Relaxed structures: PtSeTe

A uniaxial stress strained PtSeTe along [1-100]. Positive strain is tensile. The atoms and the rest of the lattice relaxed, so that the only stress is the imposed one.

PtSeTe (P3m1), -1% uniaxial strain along [1-100], relaxed in r2SCAN+D3(BJ) (VASP):
{"group": "Cm", "cell": {"a": 6.693, "b": 3.916, "c": 5.125, "beta": 90.49}, "sites": [["Pt", "2a", 0.1666, 0.5, 0.0081], ["Se", "2a", 0.3338, 0, 0.2555], ["Te", "2a", 0.4996, 0.5, 0.7364]]}

PtSeTe (P3m1), -1% uniaxial strain along [1-100], relaxed in PBE+D3(BJ) (VASP):
{"group": "Cm", "cell": {"a": 6.723, "b": 3.935, "c": 4.927, "beta": 90.4}, "sites": [["Pt", "2a", 0.1666, 0.5, 0.0092], ["Se", "2a", 0.3334, 0, 0.2649], ["Te", "2a", 0, 0, 0.7259]]}

PtSeTe (P3m1), +1% uniaxial strain along [1-100], relaxed in r2SCAN+D3(BJ) (VASP):
{"group": "Cm", "cell": {"a": 6.828, "b": 3.891, "c": 5.075, "beta": 90.46}, "sites": [["Pt", "2a", 0.3333, 0, 0.008], ["Se", "2a", 0.1672, 0.5, 0.2555], ["Te", "2a", 0.4996, 0.5, 0.7365]]}

PtSeTe (P3m1), +1% uniaxial strain along [1-100], relaxed in PBE+D3(BJ) (VASP):
{"group": "Cm", "cell": {"a": 6.859, "b": 3.91, "c": 4.885, "beta": 90.37}, "sites": [["Pt", "2a", 0.3333, 0, 0.0091], ["Se", "2a", 0.1668, 0.5, 0.2642], ["Te", "2a", 0.5, 0.5, 0.7266]]}

PtSeTe (P3m1), +2% uniaxial strain along [1-100], relaxed in r2SCAN+D3(BJ) (VASP):
{"group": "Cm", "cell": {"a": 6.896, "b": 3.878, "c": 5.052, "beta": 90.91}, "sites": [["Pt", "2a", 0.3332, 0, 0.0079], ["Se", "2a", 0.1678, 0.5, 0.2555], ["Te", "2a", 0.4991, 0.5, 0.7366]]}

PtSeTe (P3m1), +2% uniaxial strain along [1-100], relaxed in PBE+D3(BJ) (VASP):
{"group": "Cm", "cell": {"a": 6.926, "b": 3.898, "c": 4.866, "beta": 90.74}, "sites": [["Pt", "2a", 0.3332, 0, 0.0091], ["Se", "2a", 0.1669, 0.5, 0.2639], ["Te", "2a", 0.4999, 0.5, 0.727]]}

PtSeTe (P3m1), +2% uniaxial strain along [1-100], other dimensions held, relaxed in r2SCAN+D3(BJ) (VASP):
{"group": "Cm", "cell": {"a": 6.896, "b": 3.903, "c": 5.098, "beta": 90.0}, "sites": [["Pt", "2a", 0.3331, 0, 0.0077], ["Se", "2a", 0.1655, 0.5, 0.2526], ["Te", "2a", 0.0014, 0, 0.7397]]}

PtSeTe (P3m1), +2% uniaxial strain along [1-100], other dimensions held, relaxed in PBE+D3(BJ) (VASP):
{"group": "Cm", "cell": {"a": 6.926, "b": 3.921, "c": 4.908, "beta": 90.0}, "sites": [["Pt", "2a", 0.3331, 0, 0.0089], ["Se", "2a", 0.1653, 0.5, 0.2616], ["Te", "2a", 0.0016, 0, 0.7295]]}
